Relaxed structures: Fe2Ru3Ni3

A uniaxial stress strained Fe2Ru3Ni3 along [010]. Positive strain is tensile. The atoms and the rest of the lattice relaxed, so that the only stress is the imposed one.

Fe2Ru3Ni3 (Pmmm), -2.4% uniaxial strain along [010], spin-polarized, relaxed in PBEsol:
{"group": "Pmmm", "cell": {"a": 3.528, "b": 3.607, "c": 7.338}, "sites": [["Fe", "2q", 0, 0, 0.2519], ["Ni", "1b", 0.5, 0, 0], ["Ni", "1d", 0.5, 0, 0.5], ["Ni", "1g", 0, 0.5, 0.5], ["Ru", "1e", 0, 0.5, 0], ["Ru", "2t", 0.5, 0.5, 0.253]]}

Fe2Ru3Ni3 (Pmmm), -1.2% uniaxial strain along [010], spin-polarized, relaxed in PBEsol:
{"group": "Pmmm", "cell": {"a": 3.572, "b": 3.584, "c": 7.315}, "sites": [["Fe", "2q", 0, 0, 0.2523], ["Ni", "1b", 0.5, 0, 0], ["Ni", "1d", 0.5, 0, 0.5], ["Ni", "1g", 0, 0.5, 0.5], ["Ru", "1e", 0, 0.5, 0], ["Ru", "2t", 0.5, 0.5, 0.2529]]}

Fe2Ru3Ni3 (Pmmm), +1.2% uniaxial strain along [010], spin-polarized, relaxed in PBEsol:
{"group": "Pmmm", "cell": {"a": 3.539, "b": 3.659, "c": 7.278}, "sites": [["Fe", "2q", 0, 0, 0.253], ["Ni", "1d", 0.5, 0, 0.5], ["Ni", "1e", 0, 0.5, 0], ["Ni", "1g", 0, 0.5, 0.5], ["Ru", "1b", 0.5, 0, 0], ["Ru", "2t", 0.5, 0.5, 0.2528]]}

Fe2Ru3Ni3 (Pmmm), +2.4% uniaxial strain along [010], spin-polarized, relaxed in PBEsol:
{"group": "Pmmm", "cell": {"a": 3.517, "b": 3.702, "c": 7.265}, "sites": [["Fe", "2q", 0, 0, 0.2534], ["Ni", "1d", 0.5, 0, 0.5], ["Ni", "1e", 0, 0.5, 0], ["Ni", "1g", 0, 0.5, 0.5], ["Ru", "1b", 0.5, 0, 0], ["Ru", "2t", 0.5, 0.5, 0.2527]]}

Fe2Ru3Ni3 (Pmmm), +2.4% uniaxial strain along [010], other dimensions held, spin-polarized, relaxed in PBEsol:
{"group": "Pmmm", "cell": {"a": 3.562, "b": 3.702, "c": 7.295}, "sites": [["Fe", "2q", 0, 0, 0.2529], ["Ni", "1d", 0.5, 0, 0.5], ["Ni", "1e", 0, 0.5, 0], ["Ni", "1g", 0, 0.5, 0.5], ["Ru", "1b", 0.5, 0, 0], ["Ru", "2t", 0.5, 0.5, 0.2525]]}
